Relaxed structures: PtCuSn2

Biaxial strain was applied to PtCuSn2 in the (0001) plane. Positive strain is tensile. The atoms and the rest of the lattice relaxed, so that the only stress is the imposed one.

PtCuSn2 (P-3m1), -1.6% biaxial strain in the (0001) plane, relaxed in PBEsol (VASP):
{"group": "P-3m1", "cell": {"a": 4.062, "c": 5.294}, "sites": [["Cu", "1a", 0, 0, 0], ["Pt", "1b", 0, 0, 0.5], ["Sn", "2d", "1/3", "2/3", 0.2455]]}

PtCuSn2 (P-3m1), -0.8% biaxial strain in the (0001) plane, relaxed in PBEsol (VASP):
{"group": "P-3m1", "cell": {"a": 4.095, "c": 5.249}, "sites": [["Cu", "1a", 0, 0, 0], ["Pt", "1b", 0, 0, 0.5], ["Sn", "2d", "1/3", "2/3", 0.2467]]}

PtCuSn2 (P-3m1), +0.8% biaxial strain in the (0001) plane, relaxed in PBEsol (VASP):
{"group": "P-3m1", "cell": {"a": 4.162, "c": 5.176}, "sites": [["Cu", "1a", 0, 0, 0], ["Pt", "1b", 0, 0, 0.5], ["Sn", "2d", "1/3", "2/3", 0.2494]]}

PtCuSn2 (P-3m1), +1.6% biaxial strain in the (0001) plane, relaxed in PBEsol (VASP):
{"group": "P-3m1", "cell": {"a": 4.195, "c": 5.147}, "sites": [["Cu", "1a", 0, 0, 0], ["Pt", "1b", 0, 0, 0.5], ["Sn", "2d", "1/3", "2/3", 0.2508]]}

PtCuSn2 (P-3m1), +1.6% biaxial strain in the (0001) plane, other dimensions held, relaxed in PBEsol (VASP):
{"group": "P-3m1", "cell": {"a": 4.195, "c": 5.21}, "sites": [["Cu", "1a", 0, 0, 0], ["Pt", "1b", 0, 0, 0.5], ["Sn", "2d", "1/3", "2/3", 0.2515]]}
